Relaxed structures: InSb

In InSb, a fraction x of the Sb atoms was replaced by Bi. Every composition used one cell of 8 atoms with 4 of these sites, and the atoms and the lattice relaxed.

InSb (F-43m), relaxed in r2SCAN-L (VASP):
{"group": "F-43m", "cell": {"a": 6.583}, "sites": [["In", "4a", 0, 0, 0], ["Sb", "4d", 0.25, 0.25, 0.75]]}

In4BiSb3 (P-43m), relaxed in LDA (GPAW):
{"group": "P-43m", "cell": {"a": 6.481}, "sites": [["Bi", "1b", 0.5, 0.5, 0.5], ["In", "4e", 0.2466, 0.2466, 0.7534], ["Sb", "3d", 0, 0, 0.5]]}

In4BiSb3 (P-43m), relaxed in r2SCAN-L (VASP):
{"group": "P-43m", "cell": {"a": 6.637}, "sites": [["Bi", "1b", 0.5, 0.5, 0.5], ["In", "4e", 0.2466, 0.2466, 0.7534], ["Sb", "3d", 0, 0, 0.5]]}

InBi (F-43m), relaxed in r2SCAN-L (VASP):
{"group": "F-43m", "cell": {"a": 6.796}, "sites": [["Bi", "4d", 0.25, 0.25, 0.75], ["In", "4a", 0, 0, 0]]}
